Relaxed structures: YSc2N3

One point defect at a time was put into YSc2N3: Sc vacancy (site 2 of 3); Y-on-Sc antisite (site 2 of 3). The perfect cell has 36 atoms. Its lattice was held, and the atoms relaxed.

A neutral Sc vacancy (site 2 of 3) in YSc2N3 (P-3m1), 36-atom cell, spin-polarized, relaxed in PBE (Quantum ESPRESSO):
{"group": "P-31m", "cell": {"a": 5.696, "c": 16.103}, "sites": [["N", "2e", 0, 0, 0.2614], ["N", "4h", "1/3", "2/3", 0.2623], ["N", "6k", 0, 0.3335, 0.4206], ["N", "6k", 0, 0.3603, 0.9154], ["Sc", "1b", 0, 0, 0.5], ["Sc", "2c", "1/3", "2/3", 0], ["Sc", "2d", "1/3", "2/3", 0.5], ["Sc", "6k", 0, 0.3367, 0.661], ["Y", "6k", 0, 0.3265, 0.1664]]}

A neutral Y-on-Sc antisite (site 2 of 3) in YSc2N3 (P-3m1), 36-atom cell, relaxed in PBE (Quantum ESPRESSO):
{"group": "P-31m", "cell": {"a": 5.696, "c": 16.103}, "sites": [["N", "2e", 0, 0, 0.2622], ["N", "4h", "1/3", "2/3", 0.262], ["N", "6k", 0, 0.3333, 0.4207], ["N", "6k", 0, 0.3423, 0.9172], ["Sc", "1b", 0, 0, 0.5], ["Sc", "2c", "1/3", "2/3", 0], ["Sc", "2d", "1/3", "2/3", 0.5], ["Sc", "6k", 0, 0.3333, 0.6584], ["Y", "1a", 0, 0, 0], ["Y", "6k", 0, 0.3339, 0.1726]]}
